Relaxed structures from a DFT study of Si (Fd-3m) with Te on 1.56% of the Si sites (7.7×10²⁰ cm⁻³); periodic array of neutral dopants, at the undoped r2SCAN lattice

They can include metastable forms, forms that only their symmetry keeps from distorting, and reference structures, such as a clean host or a free molecule. Many lattices were held, and may come from another functional.

A doped cell (63 Si and 1 Te atoms), relaxed in r2SCAN on the undoped crystal's lattice:
64
Lattice="10.8887 0 0 0 10.8887 0 0 0 10.8887" pbc="T T T"
Si 0.646 0.658 0.715
Si 6.159 0.704 0.715
Si 3.426 3.437 0.715
Si 8.848 3.406 0.684
Si 0.677 6.124 0.684
Si 6.128 6.126 0.684
Si 3.38 8.812 0.715
Si 8.846 8.844 0.684
Si 7.486 4.764 2.042
Si 10.208 7.486 2.042
Si 4.765 2.042 2.053
Si 10.198 2.047 2.052
Si 2.036 4.774 2.052
Si 4.77 7.476 2.052
Si 2.041 10.207 2.053
Si 7.496 10.202 2.052
Si 3.403 0.681 3.403
Si 8.847 0.681 3.403
Si 0.677 3.406 3.402
Si 6.128 3.406 3.404
Si 3.403 6.125 3.403
Si 8.847 6.125 3.403
Si 0.677 8.844 3.404
Si 6.128 8.844 3.402
Si 2.041 2.042 4.752
Si 7.496 2.047 4.754
Si 4.77 4.774 4.754
Si 10.208 4.764 4.764
Si 2.036 7.476 4.754
Si 7.486 7.486 4.764
Si 4.765 10.207 4.752
Si 10.198 10.202 4.754
Si 0.646 0.704 6.09
Si 6.159 0.658 6.09
Si 3.38 3.437 6.09
Si 8.846 3.406 6.121
Si 0.677 6.126 6.121
Si 6.128 6.124 6.121
Si 3.426 8.812 6.09
Si 8.848 8.844 6.121
Si 4.929 2.207 7.321
Si 1.877 10.043 7.321
Si 10.197 2.042 7.485
Si 2.041 4.775 7.485
Si 7.496 4.774 7.48
Si 4.765 7.475 7.485
Si 10.198 7.476 7.48
Si 7.497 10.207 7.485
Te 3.403 0.681 8.847
Si 8.847 0.681 8.847
Si 0.646 3.437 8.824
Si 3.403 6.125 8.847
Si 8.847 6.125 8.847
Si 6.159 8.812 8.824
Si 6.159 3.437 8.87
Si 0.646 8.812 8.87
Si 7.497 2.042 10.209
Si 4.765 4.775 10.209
Si 10.198 4.774 10.214
Si 2.041 7.475 10.209
Si 7.496 7.476 10.214
Si 10.197 10.207 10.209
Si 1.877 2.207 10.373
Si 4.929 10.043 10.373
